Computed properties of Sn2WMoTe8 (P3m1)

Sn2WMoTe8 was modelled from Sn2WMoS8 (P3m1; itself made from MoS2 by substitution) by replacing S by Te.

Structure relaxed by r2SCAN+rVV10 in our DFT code. Relaxed separately: rVV10 (our DFT code).

Computing times, on virtual CPUs of a shared AMD EPYC server
Method | k-points | One run
r2SCAN+rVV10 (our DFT code) | 9×9×1 | 44 s on 2 CPUs
rVV10 (our DFT code) | 9×9×1 | 49 s on 1 CPU
r2SCAN+SOC (our DFT code) | 9×9×1 | 78 s on 2 CPUs
v2-sregTM (VASP) | 9×9×1 | not given
HSEsol (our DFT code) | 5×5×1 | 77 s on 2 CPUs
HSE06 (VASP) | 5×5×1 | not given
PBEsol+DMFT (w2dynamics) | 10×10×1 | not given
One run is the wall time to compute the 12-atom cell from scratch, at fixed geometry with those k-points, plus any analysis of its bands, orbitals and charges, which differs between methods. DMFT's k-points and times are for primitive cells, which can have fewer atoms, and one run covers its bands and all the iterations of its loop.

A machine-learned potential finds that this structure, once disturbed, distorts and gains at least 80 meV per atom. The density of states is a broadened average over interpolated bands, and can be 20% or more from the value at the Fermi level itself.

Property | Method and value
Formation energy (eV/atom) | r2SCAN+rVV10 gives −0.019, rVV10 gives 0.033
Volume per atom (Å³) | r2SCAN+rVV10 gives 28.28, rVV10 gives 29.45
Density of states within 0.4 eV of E_F (states/eV per atom) | r2SCAN+rVV10 gives 0.35, rVV10 gives 0.44
Highest phonon at Γ (cm⁻¹) | r2SCAN+rVV10 gives 280, rVV10 gives 259

It has no band gap in r2SCAN+rVV10, and the states at the Fermi level are mainly Te p. Dynamical mean-field theory (PBEsol+DMFT in w2dynamics; U = 3.2 eV and J = 0.53 eV on Mo d; a static U of 2 eV on Te p) describes the paramagnet at 600 K. Such results depend on U and J, and some true Mott insulators stay metals. The paramagnet is a Fermi liquid. It has a mass enhancement of 1.0 and no large unscreened d moment.

At 0 K, r2SCAN+rVV10 finds no imaginary vibration at the zone centre, though rVV10 finds a vibration that is very soft or unstable.

Trigonal, P3m1 (No. 156), with a = 3.641 Å, c = 29.562 Å
Te 1b (1/3, 2/3, 0.2966), 1a (0, 0, 0.1773), 1b (1/3, 2/3, 0.4434), 1a (0, 0, 0.0581), 1b (1/3, 2/3, 0.8225), 1a (0, 0, 0.7038), 1b (1/3, 2/3, 0.9415), 1a (0, 0, 0.5569)
Mo 1a (0, 0, 0.8820)
Sn 1a (0, 0, 0.3702), 1b (1/3, 2/3, 0.6301)
W 1b (1/3, 2/3, 0.1177)